Relaxed structures: Al2In2PAsSb2

In Al2In2PAsSb2, every P atom was replaced by N or Bi. Each began in the structure of Al2In2PAsSb2, and the atoms and the lattice relaxed within its symmetry.

Al2In2PAsSb2 (Fmm2), relaxed in LDA (VASP):
{"group": "Fmm2", "cell": {"a": 8.444, "b": 8.548, "c": 12.022}, "sites": [["Al", "8d", 0.243, 0, 0.8861], ["As", "4a", 0, 0, 0.4907], ["In", "8c", 0, 0.2446, 0.1135], ["P", "4a", 0, 0, 0.9914], ["Sb", "8b", 0.25, 0.25, 0.2593]]}

Al2In2PAsSb2 (Fmm2), relaxed in HISS (our DFT code):
{"group": "Fmm2", "cell": {"a": 8.475, "b": 8.576, "c": 12.099}, "sites": [["Al", "8d", 0.2431, 0, 0.8856], ["As", "4a", 0, 0, 0.4909], ["In", "8c", 0, 0.2446, 0.1139], ["P", "4a", 0, 0, 0.9913], ["Sb", "8b", 0.25, 0.25, 0.2594]]}

Al2In2NAsSb2 (Fmm2), relaxed in PBEsol (our DFT code):
{"group": "Fmm2", "cell": {"a": 8.116, "b": 8.343, "c": 11.416}, "sites": [["Al", "8d", 0.1999, 0, 0.8994], ["As", "4a", 0, 0, 0.483], ["In", "8c", 0, 0.2196, 0.1013], ["N", "4a", 0, 0, 0.9874], ["Sb", "8b", 0.25, 0.25, 0.2641]]}

Al2In2NAsSb2 (Fmm2), relaxed in HSE06 (our DFT code):
{"group": "Fmm2", "cell": {"a": 8.145, "b": 8.334, "c": 11.452}, "sites": [["Al", "8d", 0.1994, 0, 0.8985], ["As", "4a", 0, 0, 0.4847], ["In", "8c", 0, 0.2189, 0.1025], ["N", "4a", 0, 0, 0.9866], ["Sb", "8b", 0.25, 0.25, 0.2634]]}

Al2In2NAsSb2 (Fmm2), relaxed in LDA (CP2K):
{"group": "Fmm2", "cell": {"a": 8.066, "b": 8.275, "c": 11.324}, "sites": [["Al", "8d", 0.2002, 0, 0.8988], ["As", "4a", 0, 0, 0.4832], ["In", "8c", 0, 0.2194, 0.1021], ["N", "4a", 0, 0, 0.9866], ["Sb", "8b", 0.25, 0.25, 0.2642]]}

Al2In2BiAsSb2 (Fmm2), relaxed in PBEsol (our DFT code):
{"group": "Fmm2", "cell": {"a": 8.86, "b": 8.872, "c": 12.492}, "sites": [["Al", "8d", 0.2309, 0, 0.378], ["As", "4a", 0, 0, 0.4917], ["Bi", "4a", 0, 0, 0.9901], ["In", "8c", 0, 0.2352, 0.6222], ["Sb", "8b", 0.25, 0.25, 0.2589]]}

Al2In2BiAsSb2 (Fmm2), relaxed in LDA (VASP):
{"group": "Fmm2", "cell": {"a": 8.807, "b": 8.817, "c": 12.397}, "sites": [["Al", "8d", 0.2306, 0, 0.378], ["As", "4a", 0, 0, 0.4921], ["Bi", "4a", 0, 0, 0.9906], ["In", "8c", 0, 0.2349, 0.6223], ["Sb", "8b", 0.25, 0.25, 0.2584]]}

Al2In2BiAsSb2 (Fmm2), relaxed in HSE06 (our DFT code):
{"group": "Fmm2", "cell": {"a": 8.875, "b": 8.892, "c": 12.542}, "sites": [["Al", "8d", 0.2317, 0, 0.3779], ["As", "4a", 0, 0, 0.4913], ["Bi", "4a", 0, 0, 0.9905], ["In", "8c", 0, 0.2353, 0.6221], ["Sb", "8b", 0.25, 0.25, 0.259]]}

Al2In2BiAsSb2 (Fmm2), relaxed in HISS (our DFT code):
{"group": "Fmm2", "cell": {"a": 8.828, "b": 8.845, "c": 12.468}, "sites": [["Al", "8d", 0.2319, 0, 0.378], ["As", "4a", 0, 0, 0.4917], ["Bi", "4a", 0, 0, 0.991], ["In", "8c", 0, 0.2351, 0.6221], ["Sb", "8b", 0.25, 0.25, 0.2586]]}
